Tetragonal CuAlTeS from first principles

This crystal was built from CuBSe2 (I-42d) by making a 2 + 2 superlattice of Se and S (001) planes, then replacing B by Al, then replacing Se by Te.

We optimised the atoms and lattice with plane-wave r2SCAN in VASP, keeping the symmetry. We then ran the hybrid HSE06 (VASP) on the result. For comparison we relaxed it with PBEsol (VASP).

Computing times, on virtual CPUs of a shared Intel Xeon server
Method | k-points | One run
r2SCAN (VASP) | 5×5×2 | not given
r2SCAN (GPAW) | 5×5×2 | 2.7 min on 8 CPUs
PBEsol (VASP) | 5×5×2 | not given
r2SCAN-L (VASP) | 5×5×2 | not given
HSE12 (VASP) | 3×3×1 | not given
HSE06 (VASP) | 3×3×1 | not given
One run is the wall time to compute the 16-atom cell from scratch, at fixed geometry with those k-points, plus any analysis of its bands, orbitals and charges, which differs between methods.

Spin-orbit coupling is left out of the properties listed below, though the crystal holds Te. The formation energy's elemental references include the S8 molecule.

{"space_group": "P-4 (No. 81)", "abc_angstrom": [5.703, 5.703, 11.117], "angles": [90, 90, 90], "sites": [["Al", "2g", 0.5, 0, 0.2822], ["Al", "1c", 0.5, 0.5, 0], ["Al", "1b", 0, 0, 0.5], ["Cu", "2g", 0, 0.5, 0.2933], ["Cu", "1a", 0, 0, 0], ["Cu", "1d", 0.5, 0.5, 0.5], ["S", "4h", 0.2346, 0.2522, 0.6062], ["Te", "4h", 0.2375, 0.2534, 0.143]]}

At 0 K, the machine-learned potential PET-MAD-S 1.6+D3(BJ) finds no imaginary vibration in a supercell of 64 atoms.

Property | r2SCAN | HSE06 | PBEsol
Band gap (eV) | 1.63 | 2.21 | 1.09
Formation energy (eV/atom) | −0.648 | n/a | −0.510
Volume per atom (Å³) | 22.60 | n/a | 22.19
Harmonic-mean electron mass (m_e) | 0.202 | n/a | 0.150

In r2SCAN the gap is direct in this ordered cell; the valence edge is mainly Cu d and Te p.